Relaxed structures: Hf2PtAl2

In Hf2PtAl2, one Al atom in 16 was replaced by Zn or Ga. All runs used one cell of 40 atoms, in which the atoms and the lattice relaxed.

Hf2PtAl2 (P4/mbm), relaxed in r2SCAN:
{"group": "P4/mbm", "cell": {"a": 6.429, "c": 4.29}, "sites": [["Al", "4h", 0.1394, 0.6394, 0.5], ["Hf", "4g", 0.1685, 0.3315, 0], ["Pt", "2b", 0, 0, 0.5]]}

Hf2PtAl2 (P4/mbm), relaxed in PBEsol:
{"group": "P4/mbm", "cell": {"a": 6.41, "c": 4.259}, "sites": [["Al", "4h", 0.1391, 0.6391, 0.5], ["Hf", "4g", 0.1684, 0.3316, 0], ["Pt", "2b", 0, 0, 0.5]]}

Hf2PtAl2 (P4/mbm), relaxed in HSE06:
{"group": "P4/mbm", "cell": {"a": 6.426, "c": 4.308}, "sites": [["Al", "4h", 0.14, 0.64, 0.5], ["Hf", "4g", 0.1689, 0.3311, 0], ["Pt", "2b", 0, 0, 0.5]]}

Zn substituting for Al in Hf2PtAl2 (P4/mbm), 1 in 16, relaxed in r2SCAN:
{"group": "Imm2", "cell": {"a": 9.121, "b": 17.105, "c": 9.077}, "sites": [["Al", "2a", 0, 0, 0.6397], ["Al", "2b", 0, 0.5, 0.3644], ["Al", "2b", 0, 0.5, 0.6435], ["Al", "4c", 0.1386, 0.5, 0.9925], ["Al", "4c", 0.1392, 0, 0.9924], ["Al", "4d", 0, 0.2494, 0.6334], ["Al", "4d", 0, 0.2494, 0.3536], ["Al", "8e", 0.1386, 0.2494, 0.0114], ["Hf", "4d", 0, 0.1179, 0.1709], ["Hf", "4d", 0, 0.1273, 0.8311], ["Hf", "4d", 0, 0.3712, 0.8317], ["Hf", "4d", 0, 0.3786, 0.1681], ["Hf", "8e", 0.1684, 0.3751, 0.4988], ["Hf", "8e", 0.1693, 0.1248, 0.4966], ["Pt", "4c", 0.2471, 0.5, 0.245], ["Pt", "4c", 0.2496, 0, 0.2445], ["Pt", "8e", 0.2443, 0.2498, 0.757], ["Zn", "2a", 0, 0, 0.3708]]}

Zn substituting for Al in Hf2PtAl2 (P4/mbm), 1 in 16, relaxed in PBEsol:
{"group": "Imm2", "cell": {"a": 9.091, "b": 16.975, "c": 9.052}, "sites": [["Al", "2a", 0, 0, 0.6396], ["Al", "2b", 0, 0.5, 0.3652], ["Al", "2b", 0, 0.5, 0.6438], ["Al", "4c", 0.1382, 0.5, 0.9921], ["Al", "4c", 0.139, 0, 0.9919], ["Al", "4d", 0, 0.2493, 0.6325], ["Al", "4d", 0, 0.2495, 0.3533], ["Al", "8e", 0.1384, 0.2494, 0.0124], ["Hf", "4d", 0, 0.1176, 0.1709], ["Hf", "4d", 0, 0.1276, 0.8312], ["Hf", "4d", 0, 0.3708, 0.8318], ["Hf", "4d", 0, 0.3789, 0.168], ["Hf", "8e", 0.1683, 0.3751, 0.4986], ["Hf", "8e", 0.1693, 0.1247, 0.4958], ["Pt", "4c", 0.2468, 0.5, 0.2447], ["Pt", "4c", 0.2488, 0, 0.2445], ["Pt", "8e", 0.2438, 0.2497, 0.7577], ["Zn", "2a", 0, 0, 0.3714]]}

Zn substituting for Al in Hf2PtAl2 (P4/mbm), 1 in 16, relaxed in HSE06:
{"group": "Imm2", "cell": {"a": 9.115, "b": 17.183, "c": 9.074}, "sites": [["Al", "2a", 0, 0, 0.6363], ["Al", "2b", 0, 0.5, 0.3598], ["Al", "2b", 0, 0.5, 0.6394], ["Al", "4c", 0.1394, 0.5, 0.9993], ["Al", "4c", 0.1397, 0, 0.9997], ["Al", "4d", 0, 0.2494, 0.3577], ["Al", "4d", 0, 0.2495, 0.6382], ["Al", "8e", 0.1391, 0.2494, 0.0042], ["Hf", "4d", 0, 0.1212, 0.1709], ["Hf", "4d", 0, 0.1244, 0.8306], ["Hf", "4d", 0, 0.3742, 0.8311], ["Hf", "4d", 0, 0.3757, 0.1686], ["Hf", "8e", 0.1688, 0.3752, 0.4987], ["Hf", "8e", 0.1697, 0.1251, 0.4973], ["Pt", "4c", 0.246, 0.5, 0.7484], ["Pt", "4c", 0.2496, 0, 0.7494], ["Pt", "8e", 0.248, 0.2495, 0.7527], ["Zn", "2a", 0, 0, 0.3649]]}

Ga substituting for Al in Hf2PtAl2 (P4/mbm), 1 in 16, relaxed in r2SCAN:
{"group": "Imm2", "cell": {"a": 9.106, "b": 17.122, "c": 9.087}, "sites": [["Al", "2a", 0, 0, 0.6403], ["Al", "2b", 0, 0.5, 0.3614], ["Al", "2b", 0, 0.5, 0.6402], ["Al", "4c", 0.1383, 0.5, 0.9979], ["Al", "4c", 0.1398, 0, 0.9969], ["Al", "4d", 0, 0.2495, 0.358], ["Al", "4d", 0, 0.2498, 0.6371], ["Al", "8e", 0.1391, 0.2497, 0.0041], ["Ga", "2a", 0, 0, 0.3656], ["Hf", "4d", 0, 0.122, 0.1696], ["Hf", "4d", 0, 0.126, 0.8313], ["Hf", "4d", 0, 0.3735, 0.8316], ["Hf", "4d", 0, 0.376, 0.1683], ["Hf", "8e", 0.1683, 0.3749, 0.4993], ["Hf", "8e", 0.1691, 0.1248, 0.4989], ["Pt", "4c", 0.2488, 0.5, 0.7482], ["Pt", "4c", 0.2493, 0.5, 0.2477], ["Pt", "8e", 0.248, 0.2502, 0.7524]]}

Ga substituting for Al in Hf2PtAl2 (P4/mbm), 1 in 16, relaxed in PBEsol:
{"group": "Imm2", "cell": {"a": 9.078, "b": 16.993, "c": 9.059}, "sites": [["Al", "2a", 0, 0, 0.6394], ["Al", "2b", 0, 0.5, 0.3613], ["Al", "2b", 0, 0.5, 0.6396], ["Al", "4c", 0.1381, 0.5, 0.9986], ["Al", "4c", 0.1395, 0, 0.9977], ["Al", "4d", 0, 0.2496, 0.3589], ["Al", "4d", 0, 0.2497, 0.6373], ["Al", "8e", 0.1388, 0.2497, 0.0033], ["Ga", "2a", 0, 0, 0.3654], ["Hf", "4d", 0, 0.1223, 0.1697], ["Hf", "4d", 0, 0.1256, 0.8314], ["Hf", "4d", 0, 0.3738, 0.8316], ["Hf", "4d", 0, 0.3757, 0.1683], ["Hf", "8e", 0.1682, 0.3749, 0.4995], ["Hf", "8e", 0.169, 0.1247, 0.4987], ["Pt", "4c", 0.2487, 0.5, 0.7487], ["Pt", "4c", 0.2496, 0.5, 0.2482], ["Pt", "8e", 0.2484, 0.2501, 0.7519]]}

Ga substituting for Al in Hf2PtAl2 (P4/mbm), 1 in 16, relaxed in HSE06:
{"group": "Imm2", "cell": {"a": 9.1, "b": 17.197, "c": 9.083}, "sites": [["Al", "2a", 0, 0, 0.6401], ["Al", "2b", 0, 0.5, 0.3601], ["Al", "2b", 0, 0.5, 0.64], ["Al", "4c", 0.139, 0.5, 0.9992], ["Al", "4c", 0.1404, 0, 0.9984], ["Al", "4d", 0, 0.2495, 0.3583], ["Al", "4d", 0, 0.2498, 0.6385], ["Al", "8e", 0.1398, 0.2498, 0.0028], ["Ga", "2a", 0, 0, 0.3635], ["Hf", "4d", 0, 0.1228, 0.1697], ["Hf", "4d", 0, 0.1254, 0.831], ["Hf", "4d", 0, 0.374, 0.8311], ["Hf", "4d", 0, 0.3754, 0.1688], ["Hf", "8e", 0.1687, 0.3749, 0.4993], ["Hf", "8e", 0.1695, 0.1247, 0.499], ["Pt", "4c", 0.2479, 0.5, 0.7489], ["Pt", "4c", 0.2499, 0.5, 0.2486], ["Pt", "8e", 0.2486, 0.2502, 0.7517]]}
